Trigonal V2Cd9Ga3 from first principles

The starting structure is that of Mo2Zn9Ga3 (P-3m1), with Mo replaced by V, and Zn replaced by Cd.

Method
VASP relaxed the atoms and the lattice in PBE, with PBE PAW potentials (V_pv, Ga_d, Cd), a 520 eV cutoff, Gaussian smearing of 0.1 eV and 5×5×3 k-points along the computed cell's own vectors. The spins are collinear and spin–orbit coupling is left out, so no moment has an orbital part. An atom's moment is the part within a sphere round it, so the atoms' moments needn't add up to the cell's.

Computing times, on virtual CPUs of a shared Intel Xeon server
Method | k-points | Work | Runs | Total CPU time
PBE (VASP) | 5×5×3 | 1 cell of 14 atoms, relaxed | 5 | 5.6 h
A total includes any relaxation, mostly from another method's geometry, and further runs for band edges, spin states, other properties or references, whose cells and meshes can differ.

The PBE formation energy is against the pure elements, each relaxed by the same method, and has no fitted corrections. In a test on known compounds, such values lay typically 0.05 eV per atom from measured enthalpies, and over 0.18 in one case of ten.

Structure
The crystal is trigonal (P-3m1). Its 14-atom cell in POSCAR format:
V2Cd9Ga3
1.0
6.0258 0 0
-3.0129 5.2185 0
0 0 9.2892
V Ga Cd
2 3 9
Direct
0.6667 0.3333 0.7163
0.3333 0.6667 0.2837
0 0.5 0.5
0.5 0.5 0.5
0.5 0 0.5
0 0.5 0
0.5 0.5 0
0.5 0 0
0.3185 0.1593 0.2582
0.8407 0.1593 0.2582
0.8407 0.6815 0.2582
0.6815 0.8407 0.7418
0.1593 0.8407 0.7418
0.1593 0.3185 0.7418

Spin moments in μB, in the same order of atoms:
PBE: 0.00 0.00 0.00 0.00 0.00 0.00 0.00 0.00 0.00 0.00 0.00 0.00 0.00 0.00

Results
Property | Method and value
Net spin moment of the 14-atom cell | PBE gives 0.00 μB
Formation energy | PBE gives 0.046 eV/atom
Volume | PBE gives 20.86 Å³ per atom

In PBE the state given has no atom with a moment of 0.1 μB or more, and no gap or one of under 0.1 eV. Its spins started with sizes of 2.5 μB on V. The crystal was first relaxed from a start with parallel spins, and two other patterns of signs were then tried at that geometry. Both ended with much the same moments as the first. An order that wasn't tried may lie lower. The relaxation kept the symmetry of the atoms and their starting spins. Any distortions of under 0.02 Å were then averaged out.

As the formation energy is positive, the crystal is unstable against its elements in this method.